Relaxed structures: YMnCrSi2

In YMnCrSi2, one Mn atom in 5 was replaced by Ti, Fe or Cu. All runs used one cell of 25 atoms, in which the atoms and the lattice relaxed.

YMnCrSi2 (I-4m2), spin-polarized, relaxed in HSE06:
{"group": "I-4m2", "cell": {"a": 4.058, "c": 10.658}, "sites": [["Cr", "2c", 0, 0.5, 0.25], ["Mn", "2d", 0, 0.5, 0.75], ["Si", "4e", 0, 0, 0.39], ["Y", "2a", 0, 0, 0]]}

Ti substituting for Mn in YMnCrSi2 (I-4m2), 1 in 5, spin-polarized, relaxed in r2SCAN:
{"group": "I-4", "cell": {"a": 8.948, "c": 10.637}, "sites": [["Cr", "2c", 0, 0.5, 0.25], ["Cr", "8g", 0.0988, 0.7998, 0.749], ["Mn", "8g", 0.1023, 0.8017, 0.2501], ["Si", "4e", 0, 0, 0.3875], ["Si", "8g", 0.1001, 0.2989, 0.89], ["Si", "8g", 0.1007, 0.2976, 0.115], ["Ti", "2d", 0, 0.5, 0.75], ["Y", "2a", 0, 0, 0], ["Y", "8g", 0.0991, 0.301, 0.4983]]}

Ti substituting for Mn in YMnCrSi2 (I-4m2), 1 in 5, spin-polarized, relaxed in PBEsol:
{"group": "I-4", "cell": {"a": 8.674, "c": 10.494}, "sites": [["Cr", "2c", 0, 0.5, 0.25], ["Cr", "8g", 0.0973, 0.7984, 0.748], ["Mn", "8g", 0.1029, 0.8027, 0.2506], ["Si", "4e", 0, 0, 0.3839], ["Si", "8g", 0.1011, 0.2962, 0.1205], ["Si", "8g", 0.1021, 0.2948, 0.8894], ["Ti", "2d", 0, 0.5, 0.75], ["Y", "2a", 0, 0, 0], ["Y", "8g", 0.0983, 0.3012, 0.497]]}

Ti substituting for Mn in YMnCrSi2 (I-4m2), 1 in 5, spin-polarized, relaxed in HSE06:
{"group": "I-4", "cell": {"a": 9.061, "c": 10.755}, "sites": [["Cr", "2c", 0, 0.5, 0.25], ["Cr", "8g", 0.0994, 0.8004, 0.7494], ["Mn", "8g", 0.1014, 0.8009, 0.2498], ["Si", "4e", 0, 0, 0.3906], ["Si", "8g", 0.0985, 0.302, 0.891], ["Si", "8g", 0.1008, 0.2979, 0.1104], ["Ti", "2d", 0, 0.5, 0.75], ["Y", "2a", 0, 0, 0], ["Y", "8g", 0.0994, 0.301, 0.4998]]}

Fe substituting for Mn in YMnCrSi2 (I-4m2), 1 in 5, spin-polarized, relaxed in r2SCAN (doubtful):
{"group": "I-4", "cell": {"a": 8.891, "c": 10.5}, "sites": [["Cr", "2c", 0, 0.5, 0.25], ["Cr", "8g", 0.0998, 0.7991, 0.7511], ["Fe", "2d", 0, 0.5, 0.75], ["Mn", "8g", 0.0997, 0.7998, 0.2492], ["Si", "4e", 0, 0, 0.3863], ["Si", "8g", 0.097, 0.3077, 0.8815], ["Si", "8g", 0.1002, 0.2993, 0.1105], ["Y", "2a", 0, 0, 0], ["Y", "8g", 0.1013, 0.2993, 0.5015]]}

Fe substituting for Mn in YMnCrSi2 (I-4m2), 1 in 5, spin-polarized, relaxed in PBEsol (doubtful):
{"group": "I-4", "cell": {"a": 8.653, "c": 10.325}, "sites": [["Cr", "2c", 0, 0.5, 0.25], ["Cr", "8g", 0.1017, 0.803, 0.7512], ["Fe", "2d", 0, 0.5, 0.75], ["Mn", "8g", 0.0974, 0.7976, 0.2498], ["Si", "4e", 0, 0, 0.3831], ["Si", "8g", 0.099, 0.3034, 0.8775], ["Si", "8g", 0.1001, 0.3015, 0.1136], ["Y", "2a", 0, 0, 0], ["Y", "8g", 0.1007, 0.2999, 0.5026]]}

Fe substituting for Mn in YMnCrSi2 (I-4m2), 1 in 5, spin-polarized, relaxed in HSE06 (doubtful):
{"group": "I-4", "cell": {"a": 9.083, "c": 10.546}, "sites": [["Cr", "2c", 0, 0.5, 0.25], ["Cr", "8g", 0.1048, 0.8067, 0.7518], ["Fe", "2d", 0, 0.5, 0.75], ["Mn", "8g", 0.101, 0.7971, 0.2495], ["Si", "4e", 0, 0, 0.3893], ["Si", "8g", 0.0942, 0.3114, 0.8797], ["Si", "8g", 0.0972, 0.3013, 0.1036], ["Y", "2a", 0, 0, 0], ["Y", "8g", 0.1005, 0.2986, 0.5051]]}

Cu substituting for Mn in YMnCrSi2 (I-4m2), 1 in 5, spin-polarized, relaxed in r2SCAN:
{"group": "I-4", "cell": {"a": 8.947, "c": 10.478}, "sites": [["Cr", "2c", 0, 0.5, 0.25], ["Cr", "8g", 0.1022, 0.804, 0.7512], ["Cu", "2d", 0, 0.5, 0.75], ["Mn", "8g", 0.0989, 0.7983, 0.2496], ["Si", "4e", 0, 0, 0.387], ["Si", "8g", 0.0991, 0.3024, 0.8824], ["Si", "8g", 0.0992, 0.3022, 0.1098], ["Y", "2a", 0, 0, 0], ["Y", "8g", 0.1006, 0.2992, 0.5015]]}

Cu substituting for Mn in YMnCrSi2 (I-4m2), 1 in 5, spin-polarized, relaxed in PBEsol:
{"group": "I-4", "cell": {"a": 8.677, "c": 10.323}, "sites": [["Cr", "2c", 0, 0.5, 0.25], ["Cr", "8g", 0.1016, 0.8036, 0.7509], ["Cu", "2d", 0, 0.5, 0.75], ["Mn", "8g", 0.0958, 0.7976, 0.2504], ["Si", "4e", 0, 0, 0.3833], ["Si", "8g", 0.1006, 0.3019, 0.1143], ["Si", "8g", 0.1021, 0.2971, 0.8797], ["Y", "2a", 0, 0, 0], ["Y", "8g", 0.1001, 0.2999, 0.5023]]}

Cu substituting for Mn in YMnCrSi2 (I-4m2), 1 in 5, spin-polarized, relaxed in HSE06:
{"group": "I-4", "cell": {"a": 9.055, "c": 10.627}, "sites": [["Cr", "2c", 0, 0.5, 0.25], ["Cr", "8g", 0.1023, 0.8039, 0.7514], ["Cu", "2d", 0, 0.5, 0.75], ["Mn", "8g", 0.0999, 0.7982, 0.2492], ["Si", "4e", 0, 0, 0.3898], ["Si", "8g", 0.0979, 0.3049, 0.8848], ["Si", "8g", 0.099, 0.3021, 0.106], ["Y", "2a", 0, 0, 0], ["Y", "8g", 0.1009, 0.2991, 0.5018]]}
